Relaxed structures: Ti4Pd5Zn

One point defect at a time was put into Ti4Pd5Zn: Zn-on-Ti antisite (site 1 of 2); Ti vacancy (site 2 of 2). The perfect cell has 40 atoms. Its lattice was held, and the atoms relaxed.

A neutral Zn-on-Ti antisite (site 1 of 2) in Ti4Pd5Zn (P4/mmm), 40-atom cell, relaxed in r2SCAN:
{"group": "I4mm", "cell": {"a": 5.662, "c": 37.497}, "sites": [["Pd", "8c", 0.2489, 0.2489, 0.1008], ["Pd", "8c", 0.249, 0.249, 0.0013], ["Pd", "8c", 0.2495, 0.2495, 0.3983], ["Pd", "8c", 0.2496, 0.2496, 0.703], ["Pd", "8c", 0.25, 0.25, 0.2965], ["Ti", "2a", 0, 0, 0.1524], ["Ti", "2a", 0, 0, 0.3471], ["Ti", "2a", 0, 0, 0.4507], ["Ti", "2a", 0, 0, 0.5511], ["Ti", "2a", 0, 0, 0.6514], ["Ti", "2a", 0, 0, 0.8473], ["Ti", "2a", 0, 0, 0.9496], ["Ti", "4b", 0, 0.5, 0.051], ["Ti", "4b", 0, 0.5, 0.1532], ["Ti", "4b", 0, 0.5, 0.3472], ["Ti", "4b", 0, 0.5, 0.4487], ["Zn", "2a", 0, 0, 0.0511], ["Zn", "2a", 0, 0, 0.2497], ["Zn", "2a", 0, 0, 0.7498], ["Zn", "4b", 0, 0.5, 0.2498]]}

A neutral Zn-on-Ti antisite (site 1 of 2) in Ti4Pd5Zn (P4/mmm), 40-atom cell, relaxed in PBEsol:
{"group": "I4mm", "cell": {"a": 5.607, "c": 37.416}, "sites": [["Pd", "8c", 0.249, 0.249, 0.1008], ["Pd", "8c", 0.249, 0.249, 0.0012], ["Pd", "8c", 0.2495, 0.2495, 0.3984], ["Pd", "8c", 0.2496, 0.2496, 0.7028], ["Pd", "8c", 0.25, 0.25, 0.7968], ["Ti", "2a", 0, 0, 0.1523], ["Ti", "2a", 0, 0, 0.3472], ["Ti", "2a", 0, 0, 0.4506], ["Ti", "2a", 0, 0, 0.551], ["Ti", "2a", 0, 0, 0.6514], ["Ti", "2a", 0, 0, 0.8474], ["Ti", "2a", 0, 0, 0.9496], ["Ti", "4b", 0, 0.5, 0.051], ["Ti", "4b", 0, 0.5, 0.153], ["Ti", "4b", 0, 0.5, 0.3474], ["Ti", "4b", 0, 0.5, 0.4488], ["Zn", "2a", 0, 0, 0.051], ["Zn", "2a", 0, 0, 0.2498], ["Zn", "2a", 0, 0, 0.7499], ["Zn", "4b", 0, 0.5, 0.2499]]}

A neutral Ti vacancy (site 2 of 2) in Ti4Pd5Zn (P4/mmm), 40-atom cell, relaxed in r2SCAN:
{"group": "I4mm", "cell": {"a": 5.662, "c": 37.497}, "sites": [["Pd", "8c", 0.246, 0.246, 0.201], ["Pd", "8c", 0.2468, 0.2468, 0.1042], ["Pd", "8c", 0.2491, 0.2491, 0.5014], ["Pd", "8c", 0.2491, 0.2491, 0.7955], ["Pd", "8c", 0.2499, 0.2499, 0.8978], ["Ti", "2a", 0, 0, 0.052], ["Ti", "2a", 0, 0, 0.3462], ["Ti", "2a", 0, 0, 0.4495], ["Ti", "2a", 0, 0, 0.5545], ["Ti", "2a", 0, 0, 0.6534], ["Ti", "2a", 0, 0, 0.8462], ["Ti", "2a", 0, 0, 0.9498], ["Ti", "4b", 0, 0.5, 0.0524], ["Ti", "4b", 0, 0.5, 0.1532], ["Ti", "4b", 0, 0.5, 0.3466], ["Ti", "4b", 0, 0.5, 0.4495], ["Zn", "2a", 0, 0, 0.2488], ["Zn", "2a", 0, 0, 0.7467], ["Zn", "4b", 0, 0.5, 0.2486]]}

A neutral Ti vacancy (site 2 of 2) in Ti4Pd5Zn (P4/mmm), 40-atom cell, relaxed in PBEsol:
{"group": "I4mm", "cell": {"a": 5.607, "c": 37.416}, "sites": [["Pd", "8c", 0.2459, 0.2459, 0.2008], ["Pd", "8c", 0.2468, 0.2468, 0.1041], ["Pd", "8c", 0.2491, 0.2491, 0.5013], ["Pd", "8c", 0.2492, 0.2492, 0.7957], ["Pd", "8c", 0.2499, 0.2499, 0.8979], ["Ti", "2a", 0, 0, 0.0519], ["Ti", "2a", 0, 0, 0.3465], ["Ti", "2a", 0, 0, 0.4495], ["Ti", "2a", 0, 0, 0.5543], ["Ti", "2a", 0, 0, 0.6532], ["Ti", "2a", 0, 0, 0.8464], ["Ti", "2a", 0, 0, 0.9498], ["Ti", "4b", 0, 0.5, 0.0523], ["Ti", "4b", 0, 0.5, 0.153], ["Ti", "4b", 0, 0.5, 0.3467], ["Ti", "4b", 0, 0.5, 0.4496], ["Zn", "2a", 0, 0, 0.2488], ["Zn", "2a", 0, 0, 0.7468], ["Zn", "4b", 0, 0.5, 0.2486]]}
